Crystal record: CuHfTiP3 (Pmm2)

CuHfTiP3 was built from CuHfTiSb3 (Pmm2; itself made from CuTi2Sb3 by substitution) by replacing Sb by P.

Method
VASP relaxed the cell in PBEsol, with PBE PAW potentials (P, Ti_sv, Cu, Hf_pv), a 500 eV cutoff, Gaussian smearing of 0.1 eV. A copy was also relaxed with the machine-learned potential PET-OMat-S.

Computing times, on virtual CPUs of a shared server
Method | k-points | One run
PBEsol (VASP) | 12×12×5 | 2.6 min on 1 CPU
PET-OMat-S | n/a | under 1 s on 1 CPU
One run is the wall time to compute the 6-atom cell from scratch, at fixed geometry with those k-points, plus any analysis of its bands, orbitals and charges, which differs between methods.

A machine-learned potential finds that this structure, once disturbed, distorts and gains at least 65 meV per atom. The density of states is a broadened average over interpolated bands, and can be 20% or more from the value at the Fermi level itself. The formation energy's elemental references include orthorhombic P.

Structure
The crystal is orthorhombic (Pmm2). Its primitive cell in JSON:
{"lattice_angstrom": [[3.4114, 0.0, 0.0], [0.0, 3.4659, 0.0], [0.0, 0.0, 7.5937]], "species": ["Ti", "Cu", "P", "P", "P", "Hf"], "fractional": [[0.0, 0.5, 0.7236], [0.0, 0.0, 0.9847], [0.5, 0.0, 0.6366], [0.0, 0.5, 0.387], [0.5, 0.5, 0.9936], [0.5, 0.0, 0.2746]]}

Properties
Formation energy (eV/atom): PBEsol gives −0.787, PET-OMat-S gives −0.700
Volume per atom (Å³): PBEsol gives 14.96, PET-OMat-S gives 15.58
Bulk modulus (GPa): PET-OMat-S gives 120
Density of states at E_F (states/eV per atom): PBEsol gives 0.42

It has no band gap in PBEsol.

Stability
At 0 K, PET-OMat-S finds it unstable, with imaginary vibration in a supercell of 48 atoms (down to 46i cm⁻¹).